Relaxed structures: GeSi2O6

Biaxial strain was applied to GeSi2O6 in the (001) plane. Positive strain is tensile. Indices refer to the conventional cell of the ordered crystal (C222). On the hexagonal axes of the simpler crystal in which Si and Ge aren't told apart, (001) is of the type {0001}. The atoms and the rest of the lattice relaxed, so that the only stress is the imposed one.

GeSi2O6 (C222), +0.75% biaxial strain in the (001) plane, relaxed in PBE (Quantum ESPRESSO):
{"group": "C222", "cell": {"a": 5.201, "b": 9.164, "c": 5.64}, "sites": [["Ge", "2b", 0, 0.5, 0], ["O", "4h", 0, 0.2185, 0.5], ["O", "8l", 0.207, 0.3945, 0.1734], ["Si", "4k", 0.25, 0.25, 0.3361]]}

GeSi2O6 (C222), +1.5% biaxial strain in the (001) plane, relaxed in PBE (Quantum ESPRESSO):
{"group": "C222", "cell": {"a": 5.24, "b": 9.233, "c": 5.587}, "sites": [["Ge", "2b", 0, 0.5, 0], ["O", "4h", 0, 0.2191, 0.5], ["O", "8l", 0.2061, 0.394, 0.1728], ["Si", "4k", 0.25, 0.25, 0.336]]}

GeSi2O6 (C222), +2.25% biaxial strain in the (001) plane, relaxed in PBE (Quantum ESPRESSO):
{"group": "C222", "cell": {"a": 5.278, "b": 9.301, "c": 5.532}, "sites": [["Ge", "2b", 0, 0.5, 0], ["O", "4h", 0, 0.2196, 0.5], ["O", "8l", 0.2053, 0.3935, 0.1722], ["Si", "4k", 0.25, 0.25, 0.3359]]}

GeSi2O6 (C222), +2.25% biaxial strain in the (001) plane, other dimensions held, relaxed in PBE (Quantum ESPRESSO):
{"group": "C222", "cell": {"a": 5.278, "b": 9.301, "c": 5.693}, "sites": [["Ge", "2b", 0, 0.5, 0], ["O", "4h", 0, 0.2196, 0.5], ["O", "8l", 0.2007, 0.3926, 0.174], ["Si", "4k", 0.25, 0.25, 0.3371]]}
